Relaxed structures from a DFT study of H on O's site in CeO2 (Fm-3m)

They can include metastable forms and reference structures, such as a clean host or a free molecule. Learned potentials proposed many of the starting structures, and made any amorphous part.

A periodic cell (Ce20HO39, charge +1), relaxed in r2SCAN:
60
Lattice="-2.7188 5.4377 8.1565 8.1565 5.4377 2.7188 -8.1565 5.4377 -2.7188" pbc="T T T"
O -4.058 4.064 -1.352
H -6.797 6.8 -1.365
O -4.186 6.798 -1.363
Ce -2.698 2.709 -0.008
Ce -5.393 5.39 0.037
Ce -0.006 5.437 0
Ce -2.738 8.149 0
O -6.798 6.802 1.248
O -1.379 9.503 1.347
O 1.357 4 1.354
O -4.069 4.064 1.36
O -1.368 4.093 1.367
O -4.068 6.785 1.367
O -1.353 6.802 1.374
O 1.359 6.801 1.356
O -4.09 9.507 1.351
O 1.359 9.603 1.357
Ce 2.725 5.436 2.713
Ce -2.716 5.452 2.732
Ce -5.434 8.165 2.708
Ce 0.002 8.163 2.721
Ce -2.711 10.872 2.716
Ce -0.042 2.774 2.761
O -1.364 4.097 4.086
O 1.349 4.097 4.095
O -4.078 6.808 4.074
O -1.349 6.815 4.121
O 1.378 6.798 4.067
O 4.124 6.785 4.064
O 6.906 6.799 4.074
O -9.526 9.507 4.069
O -6.802 9.53 4.087
O -4.078 9.52 4.075
O -1.355 9.529 4.062
O 1.37 9.508 4.082
O -4.078 12.228 4.075
O -1.372 12.252 4.085
Ce 2.735 8.147 5.431
Ce -2.723 8.164 5.442
Ce -5.447 10.874 5.433
Ce -0.006 10.89 5.415
Ce -2.736 13.587 5.439
Ce 0.003 5.453 5.455
O 1.349 12.253 6.75
O -4.089 6.786 6.781
O 1.369 6.817 6.785
O -4.066 9.507 6.799
O -1.35 9.534 6.774
O 1.364 9.536 6.784
O 4.078 9.518 6.793
O -4.124 12.222 6.805
O -1.378 12.237 6.801
O -1.36 6.805 6.903
Ce 0.042 8.213 8.11
Ce 2.718 10.889 8.137
Ce -0.004 13.601 8.148
O 1.367 9.53 9.502
O 4.068 9.502 9.508
O 1.352 12.238 9.493
Ce 5.39 10.825 10.828

A periodic cell (Ce20HO39, charge +3), relaxed in r2SCAN:
60
Lattice="-2.7188 5.4377 8.1565 8.1565 5.4377 2.7188 -8.1565 5.4377 -2.7188" pbc="T T T"
O -4.078 4.088 -1.324
O -4.326 6.833 -1.346
Ce -2.69 2.72 -0.006
Ce -0.023 5.442 0.029
Ce -2.801 8.114 0.045
Ce -0.227 10.682 -0.009
Ce -5.378 5.341 0.1
O -6.823 6.808 1.132
O 1.365 3.989 1.38
O -4.061 4.062 1.388
O -1.378 4.086 1.374
O 4.102 4.17 1.378
O -4.087 6.767 1.393
O 1.357 6.837 1.372
O -1.454 9.447 1.379
O -4.137 9.511 1.364
O 1.313 9.688 1.379
O -1.355 6.782 1.461
Ce 2.722 5.477 2.729
Ce -5.472 8.187 2.694
Ce -2.745 10.901 2.735
Ce -0.099 2.815 2.793
Ce -2.723 5.463 2.772
Ce -0.007 8.159 2.768
O -1.359 4.128 4.092
O 1.316 4.109 4.116
O 1.371 6.789 4.077
O 4.132 6.795 4.068
O 6.944 6.769 4.098
O -4.097 6.872 4.067
O -9.585 9.471 4.069
O 1.354 9.492 4.11
O -6.85 9.594 4.112
O -4.12 9.556 4.086
O -1.391 9.573 4.059
O -4.093 12.248 4.104
O -1.394 12.294 4.104
O -1.355 6.85 4.299
H -8.684 11.442 5.234
Ce 0.037 5.436 5.434
Ce -2.794 8.265 5.401
Ce -0.027 10.924 5.395
Ce 2.745 8.163 5.454
Ce -5.484 10.91 5.457
Ce -2.763 13.585 5.463
O 1.315 12.319 6.709
O -3.994 6.79 6.78
O 1.378 6.894 6.785
O -4.085 9.533 6.8
O -1.34 9.46 6.768
O 1.399 9.642 6.786
O 4.09 9.56 6.818
O -1.411 12.189 6.819
O -4.186 12.217 6.862
O -1.158 6.593 7.522
Ce 0.153 8.417 8.135
Ce 2.741 10.963 8.127
Ce -0.031 13.612 8.152
O 3.99 9.466 9.515
O 1.38 12.283 9.481

A periodic cell (Ce20HO39, charge +2, atomic moments summing to 0.7 μB), relaxed in r2SCAN:
60
Lattice="-2.7188 5.4377 8.1565 8.1565 5.4377 2.7188 -8.1565 5.4377 -2.7188" pbc="T T T"
H -6.798 6.8 -1.366
O -4.275 6.797 -1.359
O -4.045 4.056 -1.343
Ce -2.681 2.704 -0.016
Ce -0.015 5.441 0
Ce -2.757 8.141 0.009
Ce -5.357 5.343 0.075
O -6.802 6.804 1.16
O -4.1 9.501 1.349
O -1.393 9.493 1.337
O 1.36 3.948 1.356
O -4.05 4.044 1.371
O -1.368 4.103 1.374
O -4.066 6.773 1.378
O -1.351 6.804 1.391
O 1.359 6.8 1.356
O 1.358 9.653 1.356
Ce 2.733 5.441 2.713
Ce -2.714 5.461 2.748
Ce -5.433 8.172 2.702
Ce 0.002 8.159 2.73
Ce -2.706 10.865 2.72
Ce -0.079 2.82 2.798
O -1.375 4.118 4.103
O 1.339 4.107 4.108
O -4.078 6.819 4.074
O 1.394 6.796 4.066
O 4.163 6.771 4.054
O 6.993 6.797 4.07
O -9.534 9.497 4.066
O -6.804 9.537 4.096
O -4.078 9.519 4.075
O -1.352 9.536 4.054
O 1.378 9.497 4.084
O -4.079 12.219 4.075
O -1.381 12.264 4.088
O -1.339 6.829 4.161
Ce 2.751 8.14 5.43
Ce -2.724 8.173 5.448
Ce -5.451 10.865 5.429
Ce -0.012 10.896 5.396
Ce -2.751 13.577 5.439
Ce 0.012 5.459 5.472
O 1.339 12.267 6.709
O -4.091 6.773 6.772
O 1.381 6.827 6.781
O -4.057 9.501 6.8
O -1.34 9.545 6.76
O 4.078 9.519 6.794
O 1.374 9.557 6.765
O -4.163 12.209 6.814
O -1.395 12.234 6.803
O -1.355 6.803 6.991
Ce 0.079 8.259 8.071
Ce 2.714 10.898 8.121
Ce -0.003 13.597 8.139
O 1.369 9.541 9.494
O 4.049 9.481 9.497
O 1.35 12.241 9.477
Ce 5.355 10.779 10.793

A periodic cell (Ce20HO39, charge +3), relaxed in r2SCAN:
60
Lattice="-2.7188 5.4377 8.1565 8.1565 5.4377 2.7188 -8.1565 5.4377 -2.7188" pbc="T T T"
O -4.304 6.748 -1.366
Ce -2.672 2.641 -0.049
Ce -5.273 5.189 0.006
Ce -2.767 8.123 0.006
H -6.004 7.551 0.391
O -6.665 6.93 0.739
O -1.418 4.144 1.336
O 1.345 6.773 1.342
O -1.393 9.504 1.329
O 1.379 9.614 1.323
O 1.33 3.894 1.352
O -4.04 3.983 1.354
O -4.092 6.748 1.377
O -1.368 6.824 1.389
O -4.113 9.481 1.354
Ce -0.217 2.917 2.732
Ce 2.708 5.424 2.701
Ce -2.757 5.5 2.741
Ce -0.003 8.156 2.715
Ce -2.692 10.873 2.697
Ce -5.398 8.234 2.777
O 4.151 6.737 4.028
O 6.984 6.814 4.043
O -9.535 9.473 4.04
O 1.308 4.108 4.109
O -1.435 4.152 4.086
O -4.094 6.846 4.086
O 1.387 6.818 4.053
O -6.797 9.537 4.1
O -4.072 9.538 4.076
O -1.357 9.539 4.051
O 1.377 9.56 4.072
O -4.053 12.228 4.059
O -1.316 12.278 4.075
O -1.345 6.839 4.164
Ce 2.742 8.131 5.425
Ce -0.056 10.849 5.421
Ce -5.446 10.874 5.428
Ce -2.762 13.579 5.431
Ce 0.007 5.461 5.465
Ce -2.714 8.16 5.46
O 1.327 12.258 6.598
O -4.09 6.736 6.757
O 1.388 6.821 6.773
O -6.735 9.421 6.777
O -4.047 9.481 6.79
O -1.337 9.531 6.755
O 1.343 9.538 6.767
O 4.041 9.531 6.781
O -4.17 12.2 6.806
O -1.409 12.205 6.786
O -1.355 6.781 7.031
Ce 0.078 8.238 8.072
Ce -2.745 10.879 8.145
Ce 2.698 10.866 8.111
Ce -0.023 13.561 8.102
Ce -2.806 16.19 8.057
O 1.336 12.199 9.425
O 1.353 9.503 9.501
O 4.045 9.466 9.492

A periodic cell (Ce39HO77, charge +1), relaxed in r2SCAN:
117
Lattice="-8.1565 5.4377 8.1565 -8.1565 -8.1565 5.4377 8.1565 5.4377 8.1565" pbc="T T T"
O -1.373 -1.371 1.349
Ce -2.715 0.001 2.72
O 1.359 1.363 3.972
O -4.066 -4.066 4.067
O -4.068 -1.352 4.073
O -1.345 -1.345 4.068
O -4.08 1.36 4.078
O -1.373 1.374 4.092
Ce -5.391 -5.391 5.389
Ce -2.706 -2.705 5.437
Ce -5.434 -0.004 5.435
Ce -0.001 0 5.437
Ce 2.718 2.722 5.432
Ce -2.732 2.72 5.451
O -9.413 -6.797 6.797
H -6.797 -6.797 6.797
O -6.797 -4.182 6.794
O -4.066 -4.064 6.784
O -6.796 -1.402 6.797
O -4.078 -1.355 6.796
O -1.356 -1.355 6.79
O -6.795 1.339 6.798
O -4.082 1.367 6.802
O -1.36 1.361 6.801
O 1.357 1.361 6.753
O -6.81 4.058 6.787
O -4.092 4.088 6.812
O -1.371 4.085 6.806
O 1.355 4.079 6.797
O 4.068 4.076 6.785
Ce -8.204 -5.389 8.203
Ce -5.438 -2.719 8.157
Ce -8.155 0 8.157
Ce -2.719 0 8.156
Ce -5.437 2.72 8.157
Ce -0.004 2.722 8.152
Ce -2.724 5.437 8.158
O -9.528 -4.067 9.529
O -6.81 -4.057 9.527
O -4.092 -4.088 9.501
O -9.516 -1.353 9.518
O -4.082 -1.366 9.512
O -1.36 -1.361 9.511
O -6.796 -1.338 9.516
O -9.511 1.36 9.514
O -6.795 1.404 9.518
O -4.077 1.355 9.517
O -1.356 1.355 9.524
O 1.358 1.359 9.495
O -4.065 4.064 9.529
O -1.358 4.079 9.516
O 1.358 4.08 9.513
O 4.076 4.084 9.508
O -6.797 4.182 9.519
Ce -8.158 -2.703 10.891
Ce -2.732 -2.72 10.862
Ce -10.863 0.006 10.865
Ce -5.434 0.005 10.879
Ce -0.001 0 10.876
Ce -8.156 2.725 10.878
Ce -2.706 2.706 10.876
Ce 2.72 2.734 10.86
Ce -5.39 5.391 10.923
Ce 0 5.432 10.875
O -9.513 -1.352 12.24
O -6.796 -1.355 12.237
O -4.08 -1.36 12.235
O -1.372 -1.373 12.221
O -12.222 -1.347 12.224
O -1.345 1.345 12.245
O -9.507 1.372 12.233
O -6.793 1.36 12.235
O -4.068 1.352 12.242
O 1.372 1.37 12.214
O -4.066 4.065 12.244
O -1.35 4.066 12.238
O 1.364 4.078 12.234
O -4.066 6.786 12.246
O -1.357 6.79 12.229
O 1.36 6.793 12.234
O -6.785 4.069 12.255
Ce -5.438 -2.718 13.589
Ce -8.157 0.006 13.595
Ce -2.714 -0.001 13.593
Ce -5.436 2.704 13.61
Ce 0.001 2.713 13.592
Ce -2.706 5.432 13.605
Ce -0.002 8.141 13.579
O -1.372 9.504 14.941
O -12.338 -1.359 14.953
O -9.554 -1.359 14.954
O -6.797 -1.359 14.953
O -4.041 -1.359 14.955
O -9.515 1.359 14.953
O -6.799 1.358 14.958
O -4.081 1.355 14.96
O -1.373 1.371 14.965
O -6.799 4.079 14.974
O -4.08 4.078 14.959
O -1.354 4.077 14.955
O -4.083 6.795 14.952
O -1.359 6.791 14.953
Ce -10.88 0.001 16.312
Ce -5.438 0 16.319
Ce -8.161 2.716 16.317
Ce -2.732 2.73 16.319
Ce -5.44 5.438 16.313
Ce -2.732 8.146 16.307
Ce -0.047 10.827 16.266
O -9.527 1.354 17.665
O -6.801 1.359 17.672
O -4.088 1.363 17.686
O -6.8 4.077 17.717
O -4.083 4.081 17.672
O -4.08 6.799 17.667
Ce -5.439 2.717 19.038
O -6.797 4.075 20.495

A periodic cell (Ce39HO77, charge +3), relaxed in r2SCAN:
117
Lattice="-8.1565 5.4377 8.1565 -8.1565 -8.1565 5.4377 8.1565 5.4377 8.1565" pbc="T T T"
O -1.443 -1.422 1.371
Ce -2.742 0.014 2.742
O 1.353 1.378 3.841
O -4.017 -3.984 4.058
O -4.068 -1.317 4.071
O -1.334 -1.314 4.072
O -4.091 1.37 4.08
O -1.386 1.402 4.11
Ce -5.253 -5.204 5.406
Ce -2.663 -2.649 5.444
Ce -5.445 -0.004 5.434
Ce -0.005 0.019 5.435
Ce 2.709 2.738 5.42
Ce -2.74 2.723 5.46
O 1.347 1.37 6.693
O -9.361 -6.821 6.814
O -6.773 -4.239 6.806
O -4.014 -3.995 6.803
O -6.803 -1.433 6.794
O -4.082 -1.315 6.798
O -1.349 -1.332 6.782
O -6.803 1.324 6.803
O -4.1 1.403 6.804
O -1.373 1.375 6.804
O -6.867 4.037 6.772
O -4.131 4.126 6.816
O -1.402 4.107 6.805
O 1.331 4.09 6.796
O 4.026 4.075 6.773
Ce -2.744 0.02 8.146
Ce -0.02 2.751 8.129
Ce 7.921 5.251 8.132
Ce -8.254 -5.339 8.246
Ce -5.449 -2.69 8.177
Ce -8.166 0.003 8.159
Ce -5.463 2.728 8.156
O -9.542 -4.051 9.529
O -4.1 -4.083 9.5
O -6.83 -4.031 9.535
O -9.523 -1.351 9.515
O -4.097 -1.361 9.515
O -6.799 -1.305 9.517
O -1.381 -1.331 9.492
O -9.528 1.344 9.522
O -4.097 1.37 9.515
O -1.378 1.376 9.524
O 1.317 1.369 9.451
O -6.812 1.46 9.523
O -4.085 4.083 9.535
O -1.377 4.098 9.508
O 1.336 4.088 9.509
O 4.037 4.077 9.508
O -6.833 4.302 9.531
Ce -2.751 -2.713 10.85
Ce -0.07 0.065 10.814
Ce 2.702 2.751 10.837
Ce -8.162 -2.678 10.899
Ce -10.85 0.006 10.859
Ce -5.436 0.025 10.886
Ce -8.157 2.723 10.902
Ce -2.722 2.722 10.874
Ce -0.015 5.43 10.871
Ce -5.355 5.359 10.979
O -4.043 -1.354 12.234
O -1.289 -1.392 12.205
O -12.209 -1.294 12.202
O -9.503 -1.336 12.246
O -6.782 -1.344 12.238
O -4.064 1.35 12.249
O -1.352 1.349 12.231
O 1.389 1.282 12.189
O -9.484 1.397 12.243
O -6.788 1.367 12.24
O 1.358 4.041 12.231
O -1.347 4.064 12.237
O -1.358 6.798 12.231
O 1.352 6.778 12.232
O -6.772 4.072 12.298
O -4.059 4.058 12.254
O -4.06 6.781 12.259
O -14.766 -1.552 12.91
H -14.132 -2.18 13.313
Ce -10.89 -2.694 13.592
Ce -5.444 -2.718 13.582
Ce -8.157 0.019 13.605
Ce -2.711 0 13.59
Ce -5.436 2.696 13.632
Ce 0 2.705 13.587
Ce -2.699 5.427 13.615
Ce -0.004 8.121 13.576
O -4.027 -1.361 14.95
O -1.352 4.064 14.948
O -1.455 9.454 14.934
O -6.81 -1.358 14.953
O -12.454 -1.324 14.954
O -9.603 -1.343 14.96
O -4.074 1.348 14.957
O -9.493 1.378 14.972
O -6.795 1.363 14.959
O -1.368 1.365 14.96
O -6.806 4.085 15.047
O -4.084 4.08 14.959
O -4.108 6.789 14.962
O -1.374 6.771 14.96
Ce -10.874 0.012 16.331
Ce -5.444 -0.013 16.304
Ce -8.169 2.714 16.333
Ce -2.735 2.741 16.304
Ce -5.453 5.438 16.316
Ce -2.794 8.104 16.306
O -4.095 4.057 17.649
O -9.529 1.366 17.673
O -6.787 1.354 17.655
O -4.092 1.36 17.685
O -4.115 6.779 17.669
O -6.813 4.08 17.884
Ce -5.396 2.67 18.972

A periodic cell (Ce39HO77, charge +2, atomic moments summing to 0.7 μB), relaxed in r2SCAN:
117
Lattice="-8.1565 5.4377 8.1565 -8.1565 -8.1565 5.4377 8.1565 5.4377 8.1565" pbc="T T T"
O -1.383 -1.379 1.336
Ce -2.711 0.001 2.722
O 1.36 1.367 3.877
O -4.046 -4.046 4.05
O -4.057 -1.342 4.066
O -1.335 -1.333 4.061
O -4.082 1.359 4.079
O -1.382 1.388 4.104
Ce -5.346 -5.349 5.345
Ce -2.695 -2.694 5.437
Ce -5.432 -0.011 5.431
Ce -0.003 0 5.436
Ce 2.718 2.727 5.425
Ce -2.743 2.72 5.462
O 1.356 1.362 6.706
O -9.324 -6.796 6.796
H -6.801 -6.797 6.796
O -6.797 -4.273 6.79
O -4.057 -4.053 6.769
O -6.794 -1.448 6.795
O -1.352 -1.351 6.78
O -4.077 -1.349 6.796
O -6.79 1.317 6.799
O -4.085 1.377 6.806
O -1.36 1.36 6.807
O -6.824 4.039 6.781
O -4.102 4.095 6.823
O -1.382 4.091 6.816
O 1.351 4.08 6.799
O 4.055 4.073 6.771
Ce -0.006 2.726 8.146
Ce -8.248 -5.344 8.245
Ce -5.435 -2.72 8.156
Ce -8.153 0 8.157
Ce -2.718 0 8.156
Ce -5.434 2.72 8.157
Ce -2.727 5.434 8.158
O -4.102 -4.095 9.488
O -9.547 -4.05 9.548
O -6.824 -4.038 9.533
O -4.085 -1.376 9.508
O -1.36 -1.36 9.505
O -9.514 -1.345 9.517
O -6.79 -1.316 9.514
O -4.076 1.349 9.516
O -9.506 1.359 9.515
O -6.794 1.449 9.519
O -1.352 1.351 9.534
O 1.355 1.357 9.471
O -4.056 4.053 9.544
O -1.354 4.077 9.516
O 1.357 4.081 9.51
O 4.071 4.087 9.503
O -6.796 4.275 9.522
Ce 2.721 2.746 10.844
Ce -8.158 -2.687 10.903
Ce -2.743 -2.72 10.851
Ce -10.85 0.01 10.854
Ce -5.431 0.011 10.882
Ce -0.002 0 10.877
Ce -8.156 2.731 10.882
Ce -2.694 2.694 10.877
Ce -0.001 5.428 10.874
Ce -5.346 5.349 10.968
O -6.795 -1.352 12.238
O -4.082 -1.359 12.234
O -1.381 -1.387 12.209
O -12.211 -1.336 12.215
O -9.508 -1.348 12.243
O -4.057 1.342 12.248
O -9.494 1.385 12.23
O -6.789 1.359 12.236
O 1.387 1.374 12.195
O -1.337 4.053 12.24
O 1.368 4.079 12.233
O -1.352 6.786 12.226
O 1.362 6.79 12.233
O -1.335 1.332 12.251
O -4.046 4.046 12.262
O -6.771 4.064 12.274
O -4.056 6.773 12.255
Ce -5.437 -2.717 13.584
Ce -8.158 0.011 13.596
Ce -2.711 0 13.591
Ce -5.436 2.692 13.625
Ce 0.001 2.707 13.587
Ce -2.693 5.428 13.615
Ce -0.002 8.125 13.567
O -1.391 9.487 14.921
O -12.427 -1.359 14.953
O -9.59 -1.359 14.954
O -6.797 -1.359 14.953
O -4.005 -1.358 14.954
O -9.512 1.36 14.953
O -6.8 1.357 14.96
O -4.085 1.351 14.964
O -1.383 1.38 14.978
O -6.802 4.08 14.996
O -4.08 4.079 14.967
O -1.35 4.078 14.954
O -4.087 6.797 14.953
O -1.357 6.783 14.954
Ce -0.091 10.782 16.224
Ce -10.884 0.004 16.312
Ce -5.437 -0.001 16.323
Ce -8.163 2.712 16.323
Ce -2.744 2.74 16.323
Ce -5.44 5.438 16.312
Ce -2.744 8.136 16.302
O -9.538 1.347 17.655
O -6.805 1.357 17.671
O -4.101 1.365 17.698
O -4.087 4.079 17.672
O -4.08 6.798 17.659
O -6.8 4.076 17.763
Ce -5.438 2.712 19.044
O -6.796 4.07 20.59

A periodic cell (Ce39HO77, charge +3), relaxed in r2SCAN:
117
Lattice="-8.1565 5.4377 8.1565 -8.1565 -8.1565 5.4377 8.1565 5.4377 8.1565" pbc="T T T"
O -1.361 -1.362 1.354
Ce -2.705 0.006 2.723
O 1.528 1.528 3.437
O -4.047 -4.053 4.057
O -4.055 -1.347 4.065
O -1.341 -1.341 4.075
O -4.039 1.36 4.078
O -1.291 1.398 4.107
Ce -5.349 -5.356 5.335
Ce -2.709 -2.714 5.44
Ce -5.425 -0.019 5.426
Ce -0.057 -0.057 5.494
Ce -2.746 2.717 5.463
Ce 2.77 2.777 5.505
O 1.353 1.364 6.594
O -9.351 -6.77 6.779
O -6.825 -4.302 6.781
O -4.076 -4.077 6.78
O -6.802 -1.457 6.789
O -4.086 -1.365 6.796
O -1.367 -1.369 6.788
O -6.791 1.306 6.794
O -1.37 1.338 6.819
O -4.086 1.366 6.799
O -6.82 4.032 6.776
O -4.092 4.088 6.813
O -1.362 4.075 6.797
O 1.378 4.091 6.814
O 4.076 4.086 6.79
Ce -5.441 2.69 8.135
Ce 0.001 2.725 8.139
Ce -8.382 -5.247 8.178
Ce -5.452 -2.722 8.158
Ce -8.158 -0.001 8.153
Ce -2.736 -0.017 8.165
H -5.991 -5.994 8.489
O 1.361 1.357 9.425
O -4.119 -4.12 9.498
O -9.6 -4.012 9.536
O -6.853 -4.039 9.54
O -4.09 -1.398 9.509
O -1.362 -1.371 9.506
O -9.521 -1.33 9.51
O -6.797 -1.323 9.509
O -4.073 1.319 9.513
O -1.34 1.336 9.528
O -9.5 1.375 9.521
O -6.793 1.435 9.518
O -4.005 3.999 9.509
O -1.328 4.064 9.497
O 1.371 4.081 9.511
O 4.091 4.094 9.511
O -6.763 4.244 9.505
Ce -2.731 -2.718 10.849
Ce 2.728 2.746 10.836
Ce -8.151 -2.676 10.896
Ce -10.845 0.014 10.854
Ce -5.436 0.005 10.876
Ce 0.01 -0.014 10.874
Ce -8.148 2.733 10.882
Ce -2.654 2.651 10.867
Ce -5.248 5.207 10.903
Ce 0.011 5.424 10.864
O -9.506 -1.355 12.237
O -4.082 -1.366 12.232
O -1.376 -1.397 12.201
O -12.206 -1.338 12.21
O -6.795 -1.336 12.237
O -4.06 1.322 12.242
O -1.325 1.317 12.24
O -9.495 1.38 12.233
O -6.788 1.395 12.238
O 1.394 1.371 12.174
O -1.321 4.047 12.225
O 1.377 4.075 12.23
O -1.344 6.776 12.223
O 1.381 6.785 12.232
O -4.007 3.991 12.255
O -6.758 4.147 12.28
O -4.051 6.74 12.264
Ce -10.863 -2.725 13.572
Ce -5.437 -2.697 13.605
Ce -8.163 0.011 13.598
Ce -2.734 -0.011 13.571
Ce -5.445 2.69 13.633
Ce 0.008 2.719 13.567
Ce -2.684 5.437 13.615
Ce 0.003 8.12 13.568
O -9.596 -1.372 14.949
O -1.436 1.426 14.941
O -1.361 4.098 14.945
O -1.377 9.492 14.936
O -12.448 -1.392 14.951
O -6.803 -1.355 14.953
O -4.018 -1.353 14.958
O -9.525 1.346 14.959
O -6.812 1.356 14.959
O -4.111 1.365 14.962
O -6.828 4.074 15.013
O -4.105 4.102 14.956
O -4.086 6.822 14.975
O -1.357 6.794 14.956
Ce -0.085 10.779 16.223
Ce -10.88 -0.017 16.315
Ce -5.439 0 16.325
Ce -8.167 2.692 16.337
Ce -2.783 2.778 16.317
Ce -5.448 5.442 16.312
Ce -2.723 8.137 16.324
O -9.548 1.335 17.665
O -6.815 1.351 17.671
O -4.119 1.367 17.695
O -4.097 4.091 17.663
O -4.075 6.799 17.668
O -6.8 4.07 17.774
Ce -5.441 2.706 19.048
O -6.795 4.062 20.624

A periodic cell (Ce20HO39, charge +3), relaxed in HSE06:
60
Lattice="-2.7188 5.4377 8.1565 8.1565 5.4377 2.7188 -8.1565 5.4377 -2.7188" pbc="T T T"
O -4.073 4.087 -1.327
O -4.323 6.833 -1.34
Ce -2.691 2.726 -0.016
Ce -0.031 5.444 0.026
Ce -2.807 8.113 0.048
Ce -0.238 10.675 -0.006
Ce -5.368 5.332 0.108
O -6.828 6.805 1.11
O 1.363 3.997 1.377
O -4.071 4.065 1.386
O -1.384 4.083 1.364
O 4.098 4.171 1.379
O -4.081 6.774 1.395
O 1.363 6.84 1.369
O -1.459 9.443 1.369
O -4.144 9.51 1.364
O 1.314 9.681 1.387
O -1.35 6.775 1.48
Ce 2.729 5.48 2.73
Ce -5.466 8.19 2.694
Ce -2.744 10.903 2.734
Ce -0.113 2.824 2.8
Ce -2.729 5.462 2.769
Ce -0.002 8.158 2.774
O -1.389 9.581 4.047
O -1.356 4.13 4.077
O 1.315 4.108 4.126
O 1.378 6.784 4.065
O 4.139 6.795 4.066
O 6.945 6.767 4.104
O -4.104 6.865 4.065
O -9.581 9.458 4.065
O 1.351 9.487 4.12
O -6.847 9.599 4.116
O -4.116 9.558 4.086
O -4.091 12.252 4.102
O -1.397 12.295 4.114
O -1.349 6.852 4.323
H -8.671 11.429 5.256
Ce 0.057 5.426 5.42
Ce -2.808 8.28 5.382
Ce -0.039 10.919 5.393
Ce 2.741 8.159 5.459
Ce -5.486 10.916 5.456
Ce -2.76 13.584 5.465
O 1.308 12.327 6.687
O -4 6.795 6.774
O 1.383 6.894 6.775
O -4.085 9.535 6.798
O -1.341 9.452 6.757
O 1.398 9.645 6.799
O 4.094 9.559 6.818
O -1.421 12.18 6.822
O -4.198 12.22 6.868
O -1.155 6.588 7.562
Ce 0.163 8.43 8.136
Ce 2.744 10.967 8.124
Ce -0.029 13.608 8.144
O 4 9.474 9.519
O 1.385 12.284 9.47

A periodic cell (Ce20HO39, charge +2, net moment 1 μB), relaxed in HSE06:
60
Lattice="-2.7188 5.4377 8.1565 8.1565 5.4377 2.7188 -8.1565 5.4377 -2.7188" pbc="T T T"
H -6.798 6.8 -1.368
O -4.308 6.798 -1.357
O -4.033 4.051 -1.338
Ce -2.675 2.703 -0.025
Ce -0.018 5.442 0.001
Ce -2.764 8.141 0.018
Ce -5.346 5.328 0.086
O -6.803 6.803 1.127
O -4.111 9.496 1.348
O -1.407 9.489 1.332
O 1.36 3.939 1.356
O -4.059 4.043 1.37
O -1.376 4.108 1.372
O -4.059 6.772 1.383
O -1.345 6.804 1.404
O 1.359 6.8 1.356
O 1.359 9.661 1.356
Ce 2.736 5.442 2.711
Ce -2.716 5.465 2.749
Ce -5.432 8.177 2.7
Ce 0.005 8.158 2.733
Ce -2.704 10.861 2.722
Ce -0.089 2.834 2.807
O 4.184 6.767 4.049
O -1.352 9.541 4.043
O -1.374 4.119 4.094
O 1.335 4.112 4.121
O -4.078 6.818 4.075
O 1.408 6.796 4.06
O 7.026 6.798 4.069
O -9.532 9.492 4.058
O -6.805 9.542 4.107
O -4.078 9.519 4.075
O 1.375 9.493 4.092
O -4.079 12.22 4.075
O -1.387 12.265 4.095
O -1.333 6.833 4.182
Ce 2.753 8.135 5.431
Ce -2.725 8.177 5.45
Ce -5.453 10.861 5.428
Ce -0.022 10.897 5.39
Ce -2.753 13.572 5.438
Ce 0.021 5.459 5.479
O -1.336 9.549 6.747
O 1.333 12.271 6.688
O -4.099 6.773 6.767
O 1.386 6.828 6.774
O -4.047 9.496 6.801
O 4.078 9.519 6.794
O 1.374 9.558 6.774
O -4.185 12.204 6.82
O -1.408 12.233 6.809
O -1.354 6.802 7.024
Ce 0.09 8.273 8.061
Ce 2.715 10.903 8.119
Ce -0.005 13.596 8.136
O 1.376 9.546 9.497
O 4.059 9.48 9.498
O 1.344 12.242 9.464
Ce 5.345 10.765 10.783

A periodic cell (Ce20HO39, charge +1), relaxed in HSE06:
60
Lattice="-2.7188 5.4377 8.1565 8.1565 5.4377 2.7188 -8.1565 5.4377 -2.7188" pbc="T T T"
O -4.058 4.065 -1.351
H -6.797 6.8 -1.362
O -4.19 6.796 -1.361
Ce -2.698 2.711 -0.012
Ce -5.395 5.39 0.039
Ce -0.007 5.44 0
Ce -2.74 8.149 0.006
O -6.8 6.803 1.243
O -1.38 9.503 1.345
O 1.359 3.998 1.355
O -4.076 4.071 1.356
O -1.37 4.093 1.365
O -4.068 6.785 1.37
O -1.353 6.801 1.379
O 1.359 6.801 1.356
O -4.094 9.508 1.351
O 1.359 9.602 1.356
Ce 2.726 5.44 2.713
Ce -2.716 5.451 2.733
Ce -5.437 8.168 2.706
Ce 0.002 8.161 2.723
Ce -2.71 10.87 2.717
Ce -0.043 2.773 2.759
O -1.359 4.092 4.078
O 1.348 4.098 4.095
O -4.079 6.809 4.075
O -1.347 6.814 4.126
O 1.383 6.8 4.068
O 4.129 6.786 4.063
O 6.91 6.797 4.073
O -9.524 9.508 4.066
O -6.802 9.531 4.09
O -4.078 9.518 4.075
O -1.355 9.53 4.059
O 1.367 9.508 4.085
O -4.079 12.229 4.075
O -1.374 12.252 4.085
Ce 2.735 8.149 5.432
Ce -2.72 8.166 5.444
Ce -5.447 10.871 5.433
Ce -0.009 10.889 5.414
Ce -2.736 13.587 5.437
Ce 0.009 5.451 5.454
O 1.348 12.253 6.743
O -4.089 6.785 6.78
O 1.373 6.815 6.783
O -4.062 9.508 6.798
O -1.347 9.535 6.773
O 1.358 9.531 6.79
O 4.078 9.519 6.794
O -4.13 12.223 6.806
O -1.383 12.237 6.8
O -1.358 6.802 6.906
Ce 0.043 8.21 8.109
Ce 2.716 10.888 8.137
Ce -0.003 13.598 8.145
O 1.368 9.529 9.504
O 4.075 9.507 9.513
O 1.351 12.239 9.489
Ce 5.394 10.826 10.829
